Relaxed structures: Fe2Co2PtNi

Biaxial strain was applied to Fe2Co2PtNi in the (001) plane. Positive strain is tensile. Indices refer to the conventional cell of the ordered crystal (Amm2). On the tetragonal axes of the simpler crystal in which Co and Ni aren't told apart, (001) is of the type {001}. The atoms and the rest of the lattice relaxed, so that the only stress is the imposed one.

Fe2Co2PtNi (Amm2), spin-polarized, unstable to distortion according to a learned potential, relaxed in PBE (VASP):
{"group": "Amm2", "cell": {"a": 2.887, "b": 5.652, "c": 17.89}, "sites": [["Co", "2b", 0.5, 0, 0.3197], ["Co", "2b", 0.5, 0, 0.513], ["Co", "2b", 0.5, 0, 0.6663], ["Co", "2b", 0.5, 0, 0.8201], ["Fe", "4d", 0, 0.247, 0.5864], ["Fe", "4d", 0, 0.2474, 0.7474], ["Ni", "2b", 0.5, 0, 0.0134], ["Ni", "2b", 0.5, 0, 0.1672], ["Pt", "4d", 0, 0.2499, 0.9163]]}

Fe2Co2PtNi (Amm2), -2% biaxial strain in the (001) plane, spin-polarized, relaxed in PBE (VASP):
{"group": "Amm2", "cell": {"a": 2.829, "b": 5.539, "c": 18.528}, "sites": [["Co", "2b", 0.5, 0, 0.3202], ["Co", "2b", 0.5, 0, 0.5136], ["Co", "2b", 0.5, 0, 0.6663], ["Co", "2b", 0.5, 0, 0.8201], ["Fe", "4d", 0, 0.2474, 0.7469], ["Fe", "4d", 0, 0.2498, 0.0872], ["Ni", "2b", 0.5, 0, 0.0108], ["Ni", "2b", 0.5, 0, 0.1688], ["Pt", "4d", 0, 0.2492, 0.4159]]}

Fe2Co2PtNi (Amm2), -1% biaxial strain in the (001) plane, spin-polarized, relaxed in PBE (VASP):
{"group": "Amm2", "cell": {"a": 2.858, "b": 5.596, "c": 18.186}, "sites": [["Co", "2b", 0.5, 0, 0.3199], ["Co", "2b", 0.5, 0, 0.5134], ["Co", "2b", 0.5, 0, 0.6663], ["Co", "2b", 0.5, 0, 0.82], ["Fe", "4d", 0, 0.2474, 0.7471], ["Fe", "4d", 0, 0.2484, 0.5868], ["Ni", "2b", 0.5, 0, 0.0123], ["Ni", "2b", 0.5, 0, 0.168], ["Pt", "4d", 0, 0.2497, 0.4161]]}

Fe2Co2PtNi (Amm2), +1% biaxial strain in the (001) plane, spin-polarized, relaxed in PBE (VASP):
{"group": "Amm2", "cell": {"a": 2.916, "b": 5.709, "c": 17.616}, "sites": [["Co", "2b", 0.5, 0, 0.3197], ["Co", "2b", 0.5, 0, 0.5126], ["Co", "2b", 0.5, 0, 0.6663], ["Co", "2b", 0.5, 0, 0.8203], ["Fe", "4d", 0, 0.246, 0.586], ["Fe", "4d", 0, 0.2475, 0.7477], ["Ni", "2b", 0.5, 0, 0.0141], ["Ni", "2b", 0.5, 0, 0.1667], ["Pt", "4d", 0, 0.2495, 0.9165]]}

Fe2Co2PtNi (Amm2), +2% biaxial strain in the (001) plane, spin-polarized, relaxed in PBE (VASP):
{"group": "Amm2", "cell": {"a": 2.945, "b": 5.765, "c": 17.355}, "sites": [["Co", "2b", 0.5, 0, 0.3198], ["Co", "2b", 0.5, 0, 0.5122], ["Co", "2b", 0.5, 0, 0.6664], ["Co", "2b", 0.5, 0, 0.8207], ["Fe", "4d", 0, 0.2453, 0.5855], ["Fe", "4d", 0, 0.2475, 0.748], ["Ni", "2b", 0.5, 0, 0.0143], ["Ni", "2b", 0.5, 0, 0.1662], ["Pt", "4d", 0, 0.2493, 0.9166]]}

Fe2Co2PtNi (Amm2), +2% biaxial strain in the (001) plane, other dimensions held, spin-polarized, relaxed in PBE (VASP):
{"group": "Amm2", "cell": {"a": 2.945, "b": 5.765, "c": 17.891}, "sites": [["Co", "2b", 0.5, 0, 0.3199], ["Co", "2b", 0.5, 0, 0.5124], ["Co", "2b", 0.5, 0, 0.6662], ["Co", "2b", 0.5, 0, 0.8204], ["Fe", "4d", 0, 0.2455, 0.5859], ["Fe", "4d", 0, 0.2473, 0.7479], ["Ni", "2b", 0.5, 0, 0.0142], ["Ni", "2b", 0.5, 0, 0.1667], ["Pt", "4d", 0, 0.2494, 0.9164]]}
